Relaxed structures: MoMnIr2

One point defect at a time was put into MoMnIr2: Mo vacancy; N interstitial. The perfect cell has 32 atoms. Its lattice was held, and the atoms relaxed.

A neutral Mo vacancy in MoMnIr2 (P4/mmm), 32-atom cell, spin-polarized, relaxed in PBEsol (doubtful):
{"group": "I4/mmm", "cell": {"a": 7.591, "c": 15.077}, "sites": [["Ir", "16n", 0, 0.2485, 0.3749], ["Ir", "16n", 0, 0.2491, 0.1246], ["Mn", "8f", 0.25, 0.25, 0.25], ["Mn", "8h", 0.2496, 0.2496, 0], ["Mo", "2b", 0, 0, 0.5], ["Mo", "4c", 0, 0.5, 0], ["Mo", "4d", 0, 0.5, 0.25], ["Mo", "4e", 0, 0, 0.2479]]}

A neutral N interstitial in MoMnIr2 (P4/mmm), 32-atom cell, spin-polarized, relaxed in PBEsol:
{"group": "Immm", "cell": {"a": 7.591, "b": 7.591, "c": 15.077}, "sites": [["Ir", "4i", 0, 0, 0.1221], ["Ir", "4i", 0, 0, 0.3737], ["Ir", "4j", 0, 0.5, 0.1241], ["Ir", "4j", 0, 0.5, 0.364], ["Ir", "16o", 0.2487, 0.2514, 0.126], ["Mn", "4e", 0.242, 0, 0], ["Mn", "4f", 0.249, 0, 0.5], ["Mn", "8m", 0.2496, 0.5, 0.25], ["Mo", "4g", 0, 0.2489, 0], ["Mo", "4h", 0, 0.2325, 0.5], ["Mo", "8l", 0, 0.2489, 0.2492], ["N", "2b", 0, 0.5, 0.5]]}
